Relaxed structures: InGaAlAs3

In InGaAlAs3, one In atom in 4 was replaced by Mg, Cd or Pb. All runs used one cell of 24 atoms, in which the atoms and the lattice relaxed.

Mg substituting for In in InGaAlAs3 (P3m1), 1 in 4, relaxed in r2SCAN (VASP):
{"group": "P3m1", "cell": {"a": 8.151, "c": 10.182}, "sites": [["Al", "1b", "1/3", "2/3", 0.3279], ["Al", "3d", 0.3347, 0.1674, 0.327], ["As", "1a", 0, 0, 0.9292], ["As", "1b", "1/3", "2/3", 0.5686], ["As", "1c", "2/3", "1/3", 0.2472], ["As", "3d", 0.0008, 0.5004, 0.9277], ["As", "3d", 0.1671, 0.3343, 0.2502], ["As", "3d", 0.3228, 0.1614, 0.566], ["Ga", "1c", "2/3", "1/3", 0.0056], ["Ga", "3d", 0.165, 0.33, 0.0085], ["In", "3d", 0.5029, 0.0058, 0.6683], ["Mg", "1a", 0, 0, 0.6784]]}

Mg substituting for In in InGaAlAs3 (P3m1), 1 in 4, relaxed in PBE (VASP):
{"group": "P3m1", "cell": {"a": 8.246, "c": 10.305}, "sites": [["Al", "1b", "1/3", "2/3", 0.3283], ["Al", "3d", 0.3347, 0.1673, 0.3271], ["As", "1a", 0, 0, 0.929], ["As", "1b", "1/3", "2/3", 0.5686], ["As", "1c", "2/3", "1/3", 0.2478], ["As", "3d", 0.0007, 0.5004, 0.9272], ["As", "3d", 0.1672, 0.3344, 0.2506], ["As", "3d", 0.3216, 0.1608, 0.5657], ["Ga", "1c", "2/3", "1/3", 0.0057], ["Ga", "3d", 0.1651, 0.3301, 0.0085], ["In", "3d", 0.5032, 0.0064, 0.668], ["Mg", "1a", 0, 0, 0.6794]]}

Cd substituting for In in InGaAlAs3 (P3m1), 1 in 4, relaxed in r2SCAN (VASP):
{"group": "P3m1", "cell": {"a": 8.166, "c": 10.194}, "sites": [["Al", "1b", "1/3", "2/3", 0.3282], ["Al", "3d", 0.3345, 0.1673, 0.3258], ["As", "1a", 0, 0, 0.9319], ["As", "1b", "1/3", "2/3", 0.5685], ["As", "1c", "2/3", "1/3", 0.2465], ["As", "3d", 0.0007, 0.5003, 0.9279], ["As", "3d", 0.1673, 0.3346, 0.2504], ["As", "3d", 0.3295, 0.1647, 0.5649], ["Cd", "1a", 0, 0, 0.6788], ["Ga", "1c", "2/3", "1/3", 0.0052], ["Ga", "3d", 0.1657, 0.3314, 0.0086], ["In", "3d", 0.5015, 0.003, 0.6693]]}

Cd substituting for In in InGaAlAs3 (P3m1), 1 in 4, relaxed in PBE (VASP):
{"group": "P3m1", "cell": {"a": 8.268, "c": 10.308}, "sites": [["Al", "1b", "1/3", "2/3", 0.3286], ["Al", "3d", 0.3346, 0.1673, 0.326], ["As", "1a", 0, 0, 0.9315], ["As", "1b", "1/3", "2/3", 0.5687], ["As", "1c", "2/3", "1/3", 0.2472], ["As", "3d", 0.0007, 0.5003, 0.9275], ["As", "3d", 0.1673, 0.3346, 0.251], ["As", "3d", 0.3285, 0.1642, 0.565], ["Cd", "1a", 0, 0, 0.6789], ["Ga", "1c", "2/3", "1/3", 0.0053], ["Ga", "3d", 0.1658, 0.3316, 0.0086], ["In", "3d", 0.5017, 0.0034, 0.6685]]}

Pb substituting for In in InGaAlAs3 (P3m1), 1 in 4, relaxed in r2SCAN (VASP):
{"group": "P3m1", "cell": {"a": 8.269, "c": 10.191}, "sites": [["Al", "1b", "1/3", "2/3", 0.3286], ["Al", "3d", 0.3355, 0.1677, 0.3227], ["As", "1a", 0, 0, 0.9433], ["As", "1b", "1/3", "2/3", 0.569], ["As", "1c", "2/3", "1/3", 0.245], ["As", "3d", 0.0005, 0.5003, 0.9298], ["As", "3d", 0.1674, 0.3347, 0.2525], ["As", "3d", 0.3474, 0.1737, 0.5627], ["Ga", "1c", "2/3", "1/3", 0.0029], ["Ga", "3d", 0.1679, 0.3357, 0.0091], ["In", "3d", 0.0028, 0.5014, 0.6709], ["Pb", "1a", 0, 0, 0.668]]}

Pb substituting for In in InGaAlAs3 (P3m1), 1 in 4, relaxed in PBE (VASP):
{"group": "P3m1", "cell": {"a": 8.378, "c": 10.302}, "sites": [["Al", "1b", "1/3", "2/3", 0.3282], ["Al", "3d", 0.3353, 0.1677, 0.323], ["As", "1a", 0, 0, 0.9412], ["As", "1b", "1/3", "2/3", 0.5686], ["As", "1c", "2/3", "1/3", 0.2464], ["As", "3d", 0.0004, 0.5002, 0.9298], ["As", "3d", 0.1672, 0.3344, 0.253], ["As", "3d", 0.3476, 0.1738, 0.5632], ["Ga", "1c", "2/3", "1/3", 0.0034], ["Ga", "3d", 0.1678, 0.3356, 0.0088], ["In", "3d", 0.0032, 0.5016, 0.6707], ["Pb", "1a", 0, 0, 0.6668]]}
